Relaxed structures: TiW4

A uniaxial stress strained TiW4 along [010]. Positive strain is tensile. Indices refer to the conventional cell of the ordered crystal (C2/m). On the cubic axes of the simpler crystal in which Ti and W aren't told apart, [010] is of the type <110>. The atoms and the rest of the lattice relaxed, so that the only stress is the imposed one.

TiW4 (C2/m), -0.75% uniaxial strain along [010], relaxed in PBE (VASP):
{"group": "C2/m", "cell": {"a": 13.072, "b": 4.454, "c": 2.783, "beta": 98.13}, "sites": [["Ti", "2a", 0, 0, 0], ["W", "4i", 0.1006, 0.5, 0.4071], ["W", "4i", 0.1993, 0, 0.7923]]}

TiW4 (C2/m), -1.5% uniaxial strain along [010], relaxed in PBE (VASP):
{"group": "C2/m", "cell": {"a": 13.1, "b": 4.421, "c": 2.791, "beta": 98.14}, "sites": [["Ti", "2a", 0, 0, 0], ["W", "4i", 0.1005, 0.5, 0.4072], ["W", "4i", 0.1993, 0, 0.7926]]}

TiW4 (C2/m), -2.25% uniaxial strain along [010], relaxed in PBE (VASP):
{"group": "C2/m", "cell": {"a": 13.131, "b": 4.387, "c": 2.799, "beta": 98.14}, "sites": [["Ti", "2a", 0, 0, 0], ["W", "4i", 0.1005, 0.5, 0.4073], ["W", "4i", 0.1993, 0, 0.7928]]}

TiW4 (C2/m), -2.25% uniaxial strain along [010], other dimensions held, relaxed in PBE (VASP):
{"group": "C2/m", "cell": {"a": 13.045, "b": 4.387, "c": 2.775, "beta": 98.12}, "sites": [["Ti", "2a", 0, 0, 0], ["W", "4i", 0.1003, 0.5, 0.4063], ["W", "4i", 0.1992, 0, 0.7929]]}
